Relaxed structures: Zr2VCo3

One point defect at a time was put into Zr2VCo3: V vacancy; Zr vacancy; V-on-Zr antisite. The perfect cell has 24 atoms. Its lattice was held, and the atoms relaxed.

Zr2VCo3 (R-3m), relaxed in PBEsol (our DFT code):
{"group": "R-3m", "cell": {"a": 5.021, "c": 11.369}, "sites": [["Co", "9d", 0, 0.5, 0.5], ["V", "3a", 0, 0, 0], ["Zr", "6c", 0, 0, 0.3739]]}

A neutral V vacancy in Zr2VCo3 (R-3m), 24-atom cell, relaxed in PBEsol (our DFT code):
{"group": "R-3m", "cell": {"a": 10.042, "c": 11.369}, "sites": [["Co", "18g", 0, 0.2515, 0.5], ["Co", "18h", 0.0815, 0.163, 0.17], ["V", "9e", 0, 0.5, 0], ["Zr", "6c", 0, 0, 0.3746], ["Zr", "18h", 0.0049, 0.5025, 0.6266]]}

A neutral V vacancy in Zr2VCo3 (R-3m), 24-atom cell, relaxed in r2SCAN (VASP):
{"group": "R-3m", "cell": {"a": 10.158, "c": 11.345}, "sites": [["Co", "18g", 0, 0.2518, 0.5], ["Co", "18h", 0.0812, 0.1624, 0.171], ["V", "9e", 0, 0.5, 0], ["Zr", "6c", 0, 0, 0.3746], ["Zr", "18h", 0.0036, 0.5018, 0.628]]}

A neutral Zr vacancy in Zr2VCo3 (R-3m), 24-atom cell, relaxed in PBEsol (our DFT code):
{"group": "R3m", "cell": {"a": 10.042, "c": 11.369}, "sites": [["Co", "9b", 0.0812, 0.1625, 0.1708], ["Co", "9b", 0.1623, 0.0811, 0.838], ["Co", "18c", 0, 0.2608, 0.5054], ["V", "3a", 0, 0, 0.0045], ["V", "9b", 0.0001, 0.5, 0.0055], ["Zr", "3a", 0, 0, 0.5147], ["Zr", "9b", 0.0161, 0.508, 0.3735], ["Zr", "9b", 0.1759, 0.3517, 0.9705]]}

A neutral Zr vacancy in Zr2VCo3 (R-3m), 24-atom cell, relaxed in r2SCAN (VASP):
{"group": "R3m", "cell": {"a": 10.158, "c": 11.345}, "sites": [["Co", "9b", 0.0814, 0.1628, 0.1677], ["Co", "9b", 0.1619, 0.081, 0.8343], ["Co", "18c", 0.0003, 0.2599, 0.5048], ["V", "3a", 0, 0, 0.0011], ["V", "9b", 0.1667, 0.3334, 0.3384], ["Zr", "3a", 0, 0, 0.5438], ["Zr", "9b", 0.0122, 0.5061, 0.3727], ["Zr", "9b", 0.1771, 0.3543, 0.9711]]}

A neutral V-on-Zr antisite in Zr2VCo3 (R-3m), 24-atom cell, spin-polarized, relaxed in PBEsol (our DFT code):
{"group": "R3m", "cell": {"a": 10.042, "c": 11.369}, "sites": [["Co", "9b", 0.0819, 0.1639, 0.1682], ["Co", "9b", 0.1656, 0.0828, 0.8324], ["Co", "18c", 0.084, 0.4169, 0.1683], ["V", "3a", 0, 0, 0.362], ["V", "3a", 0, 0, 0.9981], ["V", "9b", 0.0064, 0.5032, 0.0022], ["Zr", "3a", 0, 0, 0.6089], ["Zr", "9b", 0.0032, 0.5016, 0.3746], ["Zr", "9b", 0.1697, 0.3393, 0.9629]]}

A neutral V-on-Zr antisite in Zr2VCo3 (R-3m), 24-atom cell, spin-polarized, relaxed in r2SCAN (VASP) (doubtful):
{"group": "R3m", "cell": {"a": 10.158, "c": 11.345}, "sites": [["Co", "9b", 0.0822, 0.1644, 0.1665], ["Co", "9b", 0.1655, 0.0828, 0.8325], ["Co", "18c", 0.0003, 0.2507, 0.5021], ["V", "3a", 0, 0, 0.364], ["V", "3a", 0, 0, 0.9975], ["V", "9b", 0.0046, 0.5023, 0.0017], ["Zr", "3a", 0, 0, 0.6095], ["Zr", "9b", 0.0037, 0.5019, 0.3737], ["Zr", "9b", 0.1707, 0.3414, 0.9645]]}
